Sc12Ir2TeSe3 (P-6)

This crystal was derived from Sc6IrTe2 (P-62m) by replacing 75% of the Te by Se in an ordered pattern.

How was it computed?
The geometry is from r2SCAN (VASP, 450 eV cutoff) under symmetry constraints. Values from PBEsol (ABINIT) and the machine-learned potential PET-OMAD-S follow a separate relaxation.

Computing times, on virtual CPUs of a shared Intel Xeon server
Method | k-points | One run
r2SCAN (VASP) | 5×5×5 | not given
PBEsol (ABINIT) | 5×5×5 | 7.5 min on 12 CPUs
PET-OMAD-S | n/a | under 1 s on 1 CPU
One run is the wall time to compute the 18-atom cell from scratch, at fixed geometry with those k-points, plus any analysis of its bands, orbitals and charges, which differs between methods.

The density of states is a broadened average over interpolated bands, and can be 20% or more from the value at the Fermi level itself.

What does the calculation predict?
Method | Formation energy (eV/atom) | Volume per atom (Å³) | Bulk modulus (GPa) | Density of states within 0.4 eV of E_F (states/eV per atom)
r2SCAN | −1.016 | 20.69 | n/a | 0.95
PBEsol | −0.954 | 19.92 | n/a | 1.03
PET-OMAD-S | −0.956 | 19.94 | 78 | n/a

It has no band gap in r2SCAN, and the states at the Fermi level are mainly Sc d.

What is known of its stability?
At 0 K, PET-OMAD-S finds no imaginary vibration at the zone centre. Its r2SCAN energy of mixing from Sc6IrTe2 and Sc6IrSe2 in the P-62m structure is +6 meV/atom.

Where are the atoms?
The crystal is hexagonal (P-6). Its primitive cell in extended XYZ format, in Å:
18
Lattice="0 0 -7.5491 3.7742 -6.5371 0 -3.7742 -6.5371 0" pbc="T T T"
Sc -0.794 -6.583 -7.514
Sc -0.794 -6.583 -3.809
Sc 2.245 -9.095 -7.514
Sc 2.245 -9.095 -3.809
Sc -1.45 -10.47 -7.514
Sc -1.45 -10.47 -3.809
Sc 1.88 -6.523 -5.662
Sc 1.918 -6.579 -1.887
Sc -2.815 -4.904 -5.662
Sc 0.892 -11.446 -1.887
Sc 0.935 -1.647 -5.662
Sc -2.81 -8.124 -1.887
Se 0 -8.716 -5.662
Se 0 -8.716 -1.887
Se 0 -4.358 -5.662
Te 0 -4.358 -1.887
Ir 0 0 -7.53
Ir 0 0 -3.793